Relaxed structures: Ga5AlP5As

In Ga5AlP5As, one Ga atom in 10 (site 1 of 5) was replaced by Zn, Ge or Sn. All runs used one cell of 24 atoms, in which the atoms and the lattice relaxed.

Zn substituting for Ga (site 1 of 5) in Ga5AlP5As (Pm), 1 in 10, relaxed in LDA (VASP):
24
Lattice="-6.6318 3.8346 0.0034 6.6318 3.8346 -0.0034 0.0049 -3.8346 -9.4543" pbc="T T T"
P -1.081 -1.93 -8.653
As -4.458 0 -8.669
As 2.22 0 -8.669
P -1.081 1.93 -8.653
Ga -1.108 -1.906 -6.318
Ga -1.108 1.906 -6.318
Al 2.214 3.835 -6.257
Al 2.212 0 -6.237
P -2.197 0 -5.5
P -5.542 1.913 -5.476
P 1.09 1.922 -5.479
P -2.184 3.835 -5.512
Ga -2.177 0 -3.17
Ga -2.193 3.835 -3.173
Ga 1.09 1.902 -3.133
Ga 1.09 5.767 -3.133
P -3.301 1.916 -2.388
P 3.331 1.919 -2.392
P -0.002 0 -2.341
P -0.001 3.835 -2.349
Ga -3.25 1.939 -0.053
Zn 6.546 3.835 -0.054
Ga -3.25 5.731 -0.053
Ga -0.068 3.835 -0.012

Ge substituting for Ga (site 1 of 5) in Ga5AlP5As (Pm), 1 in 10, relaxed in LDA (VASP):
24
Lattice="-6.6856 3.8542 -0.0088 6.6856 3.8542 0.0088 -0.0125 -3.8542 -9.403" pbc="T T T"
Ge 6.637 0 -9.381
P -1.142 -1.9 -8.627
As -4.414 0 -8.608
As 2.214 0 -8.611
P -1.142 1.9 -8.627
Ga -1.118 1.931 -6.268
Ga 5.567 1.923 -6.259
Al 2.216 0 -6.185
Al 2.215 3.854 -6.166
P -2.217 0 -5.507
P -5.603 1.932 -5.455
P -2.223 3.854 -5.502
P 1.083 1.923 -5.446
Ga -2.235 0 -3.158
Ga -2.224 3.854 -3.164
Ga 1.104 1.933 -3.098
Ga 1.104 5.775 -3.098
P -3.338 1.929 -2.404
P 3.348 1.925 -2.395
P -0.021 3.854 -2.353
P -0.025 0 -2.342
Ga -3.296 1.902 -0.082
Ga 3.39 1.952 -0.073
Ga -0.03 3.854 -0.029

Sn substituting for Ga (site 1 of 5) in Ga5AlP5As (Pm), 1 in 10, relaxed in LDA (VASP):
24
Lattice="-6.7307 3.8871 -0.0066 6.7307 3.8871 0.0066 -0.0094 -3.8871 -9.4406" pbc="T T T"
Sn 6.676 0 -9.409
P -1.2 -1.817 -8.607
As -4.346 0 -8.614
As 2.235 0 -8.648
P -1.2 1.817 -8.607
Al 2.234 0 -6.209
Ga -1.142 1.932 -6.244
Ga 5.589 1.955 -6.237
Al 2.236 3.887 -6.181
P -2.25 0 -5.492
P -5.634 1.944 -5.499
P 1.097 1.943 -5.493
P -2.243 3.887 -5.521
Ga -2.232 3.887 -3.175
Ga 4.472 3.887 -3.154
Ga 1.129 1.967 -3.141
Ga 1.129 5.807 -3.141
P -0.004 0 -2.478
P -3.353 1.949 -2.419
P 3.378 1.938 -2.413
P -0.014 3.887 -2.376
Ga -3.325 1.912 -0.093
Ga 3.405 1.975 -0.086
Ga -0.019 3.887 -0.043
